Computed properties of NiWSi4 (F222)

NiWSi4 was built from TiWSi4 (F222; itself made from TiSi2 by substitution) by replacing Ti by Ni.

How was it computed?
Structure relaxed by PBEsol in the program GPAW. Relaxed separately: the machine-learned potential PET-OMat-S.

Computing times, on virtual CPUs of a shared server
Method | k-points | One run
PBEsol (GPAW) | 10×10×10 | 3.7 min on 6 CPUs
PET-OMat-S | n/a | under 1 s on 1 CPU
One run is the wall time to compute the 6-atom cell from scratch, at fixed geometry with those k-points, plus any analysis of its bands, orbitals and charges, which differs between methods.

A machine-learned potential finds that this structure, once disturbed, distorts and gains at least 45 meV per atom. The density of states is a broadened average over interpolated bands, and can be 20% or more from the value at the Fermi level itself. The properties listed below are for a state with no moment on Ni.

Where are the atoms?
The crystal is orthorhombic (F222). Its primitive cell in extended XYZ format, in Å:
6
Lattice="0 3.974 4.4764 2.2044 0 4.4764 2.2044 3.974 0" pbc="T T T"
Si 2.204 6.612 4.476
Si 2.204 1.336 4.476
Si 1.102 0.74 2.238
Si 1.102 3.234 2.238
Ni 3.307 5.961 6.715
W 2.204 3.974 4.476

What does the calculation predict?
Formation energy (eV/atom): PBEsol gives −0.073, PET-OMat-S gives 0.007
Volume per atom (Å³): PBEsol gives 13.07, PET-OMat-S gives 13.38
Density of states at E_F (states/eV per atom): PBEsol gives 0.69

It has no band gap in PBEsol, and the states at the Fermi level are mainly Ni d and W d.

What is known of its stability?
At 0 K, PET-OMat-S finds it unstable, with imaginary vibration at the zone centre (down to 123i cm⁻¹).